Relaxed structures: CaTe

In CaTe, every Te atom was replaced by O, S or Se. Each began in the structure of CaTe, and the atoms and the lattice relaxed within its symmetry.

CaTe (Fm-3m), relaxed in LDA (VASP):
{"group": "Fm-3m", "cell": {"a": 6.221}, "sites": [["Ca", "4a", 0, 0, 0], ["Te", "4b", 0, 0, 0.5]]}

CaO (Fm-3m), relaxed in LDA (VASP):
{"group": "Fm-3m", "cell": {"a": 4.72}, "sites": [["Ca", "4a", 0, 0, 0], ["O", "4b", 0, 0, 0.5]]}

CaS (Fm-3m), relaxed in LDA (VASP):
{"group": "Fm-3m", "cell": {"a": 5.574}, "sites": [["Ca", "4a", 0, 0, 0], ["S", "4b", 0, 0, 0.5]]}

CaSe (Fm-3m), relaxed in LDA (VASP):
{"group": "Fm-3m", "cell": {"a": 5.803}, "sites": [["Ca", "4a", 0, 0, 0], ["Se", "4b", 0, 0, 0.5]]}
